Tetragonal AuCuGa2Se4 from first principles

AuCuGa2Se4 was built from AuCuIn2Te4 (I-42m) by replacing In by Ga, then replacing Te by Se.

The geometry is from r2SCAN (our DFT code, 500 eV cutoff) under symmetry constraints. Values from the hybrid HSE06 (VASP) and PBEsol (our DFT code) follow a separate relaxation.

Computing times, on virtual CPUs of a shared AMD EPYC server
Method | k-points | One run
r2SCAN (our DFT code) | 5×5×5 | 51 s on 1 CPU
PBEsol (our DFT code) | 5×5×5 | 28 s on 1 CPU
r2SCAN+SOC (our DFT code) | 5×5×5 | 75 s on 2 CPUs
HISS (our DFT code) | 3×3×3 | 71 s on 1 CPU
HSE06 (VASP) | 3×3×3 | not given
One run is the wall time to compute the 8-atom cell from scratch, at fixed geometry with those k-points, plus any analysis of its bands, orbitals and charges, which differs between methods. Semilocal runs correct the energies, forces and stresses of HISS (our DFT code) and HSE06 (VASP) for a coarse k-mesh, and a single run's time leaves them out.

The HSE06 k-mesh is coarse, which can put its gap about 0.1 eV off.

The crystal is tetragonal (I-42m). Its primitive cell in JSON:
{"lattice_angstrom": [[-2.8207, 2.8207, 5.8215], [2.8207, -2.8207, 5.8215], [2.8207, 2.8207, -5.8215]], "species": ["Cu", "Ga", "Ga", "Se", "Se", "Se", "Se", "Au"], "fractional": [[0.0, 0.0, 0.0], [0.25, 0.75, 0.5], [0.75, 0.25, 0.5], [0.8919, 0.3634, 0.0], [0.6366, 0.6366, 0.5285], [0.3634, 0.8919, 0.0], [0.1081, 0.1081, 0.4715], [0.5, 0.5, 0.0]]}

At 0 K, r2SCAN finds no imaginary vibration at the zone centre, though the machine-learned potential PET-MAD-S 1.6+D3(BJ) finds a vibration that is very soft or unstable.

Band gap (eV): r2SCAN gives 0.00, HSE06 gives 0.50, PBEsol gives 0.00
Formation energy (eV/atom): r2SCAN gives −0.456, HSE06 gives −0.509, PBEsol gives −0.355
Volume per atom (Å³): r2SCAN gives 23.16, HSE06 gives 23.30, PBEsol gives 22.81
Bulk modulus (GPa): PBEsol gives 68
Shear modulus (GPa): PBEsol gives 22

It has no band gap in r2SCAN. The hybrid HISS in our DFT code disagrees on the band gap, giving 0.97 eV.